Computed properties of CaPd4Ga2Al (R-3m)

The starting structure is a calculated one from the Alexandria database (agm004801798).

r2SCAN: meta-GGA DFT (our DFT code), gave the structure
PBEsol: plane-wave DFT (our DFT code), relaxed for itself
PET-MAD-S 1.6: machine-learned potential, relaxed for itself

Computing times, on virtual CPUs of a shared AMD EPYC server
Method | k-points | One run
r2SCAN (our DFT code) | 9×9×9 | 82 s on 1 CPU
r2SCAN (VASP) | 9×9×9 | not given
PBEsol (our DFT code) | 9×9×9 | 60 s on 1 CPU
r2SCAN+D3(BJ) (our DFT code) | 9×9×9 | 54 s on 1 CPU
HSE06 (our DFT code) | 9×9×9 | 2.1 min on 16 CPUs
HSEsol (our DFT code) | 9×9×9 | 47 s on 16 CPUs
PET-MAD-S 1.6 | n/a | under 1 s on 1 CPU
One run is the wall time to compute the 8-atom cell from scratch, at fixed geometry with those k-points, plus any analysis of its bands, orbitals and charges, which differs between methods.

The density of states is a broadened average over interpolated bands, and can be 20% or more from the value at the Fermi level itself.

The crystal is trigonal (R-3m). Its primitive cell in extended XYZ format, in Å:
8
Lattice="2.1645 3.749 0 -2.1645 3.749 0 0 -2.4993 8.2907" pbc="T T T"
Al 0 2.499 4.145
Ca 0 0 0
Ga 0 0 6.061
Ga 0 4.999 2.23
Pd 0 0 3.314
Pd 0 4.999 4.976
Pd 0 2.499 1.739
Pd 0 2.499 6.552

Property | Method and value
Formation energy (eV/atom) | r2SCAN gives −0.747, PBEsol gives −0.738, PET-MAD-S 1.6 gives −0.753
Volume per atom (Å³) | r2SCAN gives 16.82, PBEsol gives 16.45, PET-MAD-S 1.6 gives 16.93
Bulk modulus (GPa) | PBEsol gives 89, PET-MAD-S 1.6 gives 86
Density of states at E_F (states/eV per atom) | r2SCAN gives 0.37, PBEsol gives 0.38
Highest phonon at Γ (cm⁻¹) | PBEsol gives 382, PET-MAD-S 1.6 gives 374

It has no band gap in r2SCAN. It has none in HSE06 or HSEsol either.

At 0 K, PBEsol finds no imaginary vibration at the zone centre.